Relaxed structures: RbO3Cl

In RbO3Cl, every Rb atom was replaced by K or Cs. Each began in the structure of RbO3Cl, and the atoms and the lattice relaxed within its symmetry.

RbO3Cl (R3m), relaxed in r2SCAN (our DFT code) (doubtful):
{"group": "R3m", "cell": {"a": 6.078, "c": 8.121}, "sites": [["Cl", "3a", 0, 0, 0.4893], ["O", "9b", 0.202, 0.4039, 0.2262], ["Rb", "3a", 0, 0, 0.956]]}

RbO3Cl (R3m), relaxed in LDA (Quantum ESPRESSO):
{"group": "R3m", "cell": {"a": 5.869, "c": 7.734}, "sites": [["Cl", "3a", 0, 0, 0.4865], ["O", "9b", 0.1982, 0.3964, 0.2278], ["Rb", "3a", 0, 0, 0.9541]]}

RbO3Cl (R3m), relaxed in r2SCAN+D4 (our DFT code):
{"group": "R3m", "cell": {"a": 6.048, "c": 8.026}, "sites": [["Cl", "3a", 0, 0, 0.4889], ["O", "9b", 0.2014, 0.4029, 0.2268], ["Rb", "3a", 0, 0, 0.9548]]}

KO3Cl (R3m), relaxed in LDA (Quantum ESPRESSO):
{"group": "R3m", "cell": {"a": 5.581, "c": 7.973}, "sites": [["Cl", "3a", 0, 0, 0.485], ["K", "3a", 0, 0, 0.9668], ["O", "9b", 0.1911, 0.3823, 0.2241]]}

KO3Cl (R3m), relaxed in r2SCAN+D4 (our DFT code):
{"group": "R3m", "cell": {"a": 5.727, "c": 8.327}, "sites": [["Cl", "3a", 0, 0, 0.4873], ["K", "3a", 0, 0, 0.969], ["O", "9b", 0.1939, 0.3879, 0.2226]]}

CsO3Cl (R3m), relaxed in PBEsol (our DFT code):
{"group": "R3m", "cell": {"a": 6.355, "c": 8.367}, "sites": [["Cl", "3a", 0, 0, 0.4912], ["Cs", "3a", 0, 0, 0.9551], ["O", "9b", 0.2069, 0.4139, 0.2259]]}

CsO3Cl (R3m), relaxed in LDA (Quantum ESPRESSO):
{"group": "R3m", "cell": {"a": 6.188, "c": 7.831}, "sites": [["Cl", "3a", 0, 0, 0.4877], ["Cs", "3a", 0, 0, 0.9537], ["O", "9b", 0.2051, 0.4102, 0.2275]]}

CsO3Cl (R3m), relaxed in r2SCAN+D4 (our DFT code):
{"group": "R3m", "cell": {"a": 6.398, "c": 8.127}, "sites": [["Cl", "3a", 0, 0, 0.49], ["Cs", "3a", 0, 0, 0.9545], ["O", "9b", 0.2086, 0.4172, 0.2265]]}

CsO3Cl (R3m), held on the lattice of RbO3Cl, relaxed in r2SCAN (our DFT code) (doubtful):
{"group": "R3m", "cell": {"a": 6.078, "c": 8.12}, "sites": [["Cl", "3a", 0, 0, 0.4906], ["Cs", "3a", 0, 0, 0.9505], ["O", "9b", 0.2024, 0.4047, 0.2276]]}

CsO3Cl (R3m), held on the lattice of RbO3Cl, relaxed in LDA (Quantum ESPRESSO):
{"group": "R3m", "cell": {"a": 5.869, "c": 7.734}, "sites": [["Cl", "3a", 0, 0, 0.4878], ["Cs", "3a", 0, 0, 0.9484], ["O", "9b", 0.1986, 0.3972, 0.2293]]}

CsO3Cl (R3m), held on the lattice of RbO3Cl, relaxed in r2SCAN+D4 (our DFT code):
{"group": "R3m", "cell": {"a": 6.048, "c": 8.027}, "sites": [["Cl", "3a", 0, 0, 0.49], ["Cs", "3a", 0, 0, 0.9499], ["O", "9b", 0.2018, 0.4037, 0.228]]}
